MgNb2Pt9 (P4/mmm)

MgNb2Pt9 was derived from MgTi2Pt9 (P4/mmm) by replacing Ti by Nb.

Our DFT code relaxed the cell in PBEsol, with our DFT code's soft PAW datasets, plane waves to 420 eV, Gaussian smearing of 0.1 eV. A copy was also relaxed with the hybrid HSE06 (our DFT code) and the machine-learned potential SevenNet-l3i5.

Computing times, on virtual CPUs of a shared AMD EPYC server
Method | k-points | One run
PBEsol (our DFT code) | 8×8×3 | 36 s on 1 CPU
r2SCAN (VASP) | 8×8×3 | not given
HSE06 (our DFT code) | 8×8×3 | 54 s on 8 CPUs
HISS (our DFT code) | 8×8×3 | 46 s on 8 CPUs
SevenNet-l3i5 | n/a | under 1 s on 1 CPU
One run is the wall time to compute the 12-atom cell from scratch, at fixed geometry with those k-points, plus any analysis of its bands, orbitals and charges, which differs between methods.

HSE06 tends to make a metal's bands too wide and its moments too large, so a GGA is often nearer to measurement. The density of states is a broadened average over interpolated bands, and can be 20% or more from the value at the Fermi level itself.

The crystal is tetragonal (P4/mmm). Its primitive cell in JSON:
{"lattice_angstrom": [[3.944, 0.0, 0.0], [0.0, 3.944, 0.0], [0.0, 0.0, 11.8005]], "species": ["Mg", "Nb", "Nb", "Pt", "Pt", "Pt", "Pt", "Pt", "Pt", "Pt", "Pt", "Pt"], "fractional": [[0.0, 0.0, 0.0], [0.0, 0.0, 0.3265], [0.0, 0.0, 0.6735], [0.5, 0.5, 0.0], [0.0, 0.5, 0.5], [0.5, 0.0, 0.5], [0.5, 0.5, 0.3354], [0.5, 0.5, 0.6646], [0.0, 0.5, 0.1707], [0.0, 0.5, 0.8293], [0.5, 0.0, 0.1707], [0.5, 0.0, 0.8293]]}

At 0 K, PBEsol finds no imaginary vibration at the zone centre.

Property | Method and value
Formation energy (eV/atom) | PBEsol gives −0.673, HSE06 gives −0.805, SevenNet-l3i5 gives −0.640
Volume per atom (Å³) | PBEsol gives 15.30, HSE06 gives 15.41, SevenNet-l3i5 gives 16.04
Bulk modulus (GPa) | SevenNet-l3i5 gives 208
Density of states within 0.4 eV of E_F (states/eV per atom) | PBEsol gives 0.54, HSE06 gives 0.28
Highest phonon at Γ (cm⁻¹) | PBEsol gives 283, SevenNet-l3i5 gives 276

It has no band gap in PBEsol, and the states at the Fermi level are mainly Pt d and Nb d. It has none in HSE06 or HISS either.